Relaxed structures: FeCoB2

A uniaxial stress strained FeCoB2 along [100]. Positive strain is tensile. The atoms and the rest of the lattice relaxed, so that the only stress is the imposed one.

FeCoB2 (I-4m2), +2% uniaxial strain along [100], spin-polarized, relaxed in PBEsol (VASP):
{"group": "Imm2", "cell": {"a": 2.885, "b": 2.967, "c": 14.517}, "sites": [["B", "2a", 0, 0, 0.5923], ["B", "2a", 0, 0, 0.9082], ["B", "2b", 0, 0.5, 0.3355], ["B", "2b", 0, 0.5, 0.664], ["Co", "2b", 0, 0.5, 0.1953], ["Co", "2b", 0, 0.5, 0.8045], ["Fe", "2a", 0, 0, 0.0545], ["Fe", "2a", 0, 0, 0.4458]]}

FeCoB2 (I-4m2), +2% uniaxial strain along [100], other dimensions held, spin-polarized, relaxed in PBEsol (VASP):
{"group": "Imm2", "cell": {"a": 2.909, "b": 2.967, "c": 14.575}, "sites": [["B", "2a", 0, 0, 0.3355], ["B", "2a", 0, 0, 0.6641], ["B", "2b", 0, 0.5, 0.5926], ["B", "2b", 0, 0.5, 0.9077], ["Co", "2a", 0, 0, 0.1952], ["Co", "2a", 0, 0, 0.8046], ["Fe", "2b", 0, 0.5, 0.0544], ["Fe", "2b", 0, 0.5, 0.4458]]}
